Relaxed structures: TiAu2

In TiAu2, one Ti atom in 9 was replaced by Sc or W. All runs used one cell of 27 atoms, in which the atoms and the lattice relaxed.

TiAu2 (I4/mmm), spin-polarized, relaxed in r2SCAN+D3(BJ):
{"group": "I4/mmm", "cell": {"a": 3.411, "c": 8.542}, "sites": [["Au", "4e", 0, 0, 0.3356], ["Ti", "2a", 0, 0, 0]]}

Sc substituting for Ti in TiAu2 (I4/mmm), 1 in 9, spin-polarized, relaxed in r2SCAN:
{"group": "I4/mmm", "cell": {"a": 10.338, "c": 8.596}, "sites": [["Au", "4e", 0, 0, 0.3378], ["Au", "16m", 0.1675, 0.1675, 0.1641], ["Au", "16n", 0, 0.3315, 0.3347], ["Sc", "2a", 0, 0, 0], ["Ti", "8h", 0.167, 0.167, 0.5], ["Ti", "8i", 0, 0.3367, 0]]}

Sc substituting for Ti in TiAu2 (I4/mmm), 1 in 9, spin-polarized, relaxed in PBEsol:
{"group": "I4/mmm", "cell": {"a": 10.28, "c": 8.476}, "sites": [["Au", "4e", 0, 0, 0.3367], ["Au", "16m", 0.1678, 0.1678, 0.165], ["Au", "16n", 0, 0.3325, 0.3346], ["Sc", "2a", 0, 0, 0], ["Ti", "8h", 0.1664, 0.1664, 0.5], ["Ti", "8i", 0, 0.3346, 0]]}

Sc substituting for Ti in TiAu2 (I4/mmm), 1 in 9, spin-polarized, relaxed in r2SCAN+D3(BJ):
{"group": "I4/mmm", "cell": {"a": 10.269, "c": 8.554}, "sites": [["Au", "4e", 0, 0, 0.3377], ["Au", "16m", 0.1675, 0.1675, 0.1641], ["Au", "16n", 0, 0.3316, 0.3347], ["Sc", "2a", 0, 0, 0], ["Ti", "8h", 0.167, 0.167, 0.5], ["Ti", "8i", 0, 0.3366, 0]]}

W substituting for Ti in TiAu2 (I4/mmm), 1 in 9, spin-polarized, relaxed in r2SCAN:
{"group": "I4/mmm", "cell": {"a": 10.295, "c": 8.586}, "sites": [["Au", "4e", 0, 0, 0.334], ["Au", "16m", 0.1674, 0.1674, 0.1665], ["Au", "16n", 0, 0.3359, 0.337], ["Ti", "8h", 0.1664, 0.1664, 0.5], ["Ti", "8i", 0, 0.3295, 0], ["W", "2a", 0, 0, 0]]}

W substituting for Ti in TiAu2 (I4/mmm), 1 in 9, spin-polarized, relaxed in PBEsol:
{"group": "I4/mmm", "cell": {"a": 10.227, "c": 8.482}, "sites": [["Au", "4e", 0, 0, 0.333], ["Au", "16m", 0.1679, 0.1679, 0.1668], ["Au", "16n", 0, 0.3356, 0.3366], ["Ti", "8h", 0.1659, 0.1659, 0.5], ["Ti", "8i", 0, 0.3286, 0], ["W", "2a", 0, 0, 0]]}

W substituting for Ti in TiAu2 (I4/mmm), 1 in 9, spin-polarized, relaxed in r2SCAN+D3(BJ):
{"group": "I4/mmm", "cell": {"a": 10.227, "c": 8.546}, "sites": [["Au", "4e", 0, 0, 0.3341], ["Au", "16m", 0.1675, 0.1675, 0.1665], ["Au", "16n", 0, 0.3359, 0.337], ["Ti", "8h", 0.1663, 0.1663, 0.5], ["Ti", "8i", 0, 0.3293, 0], ["W", "2a", 0, 0, 0]]}
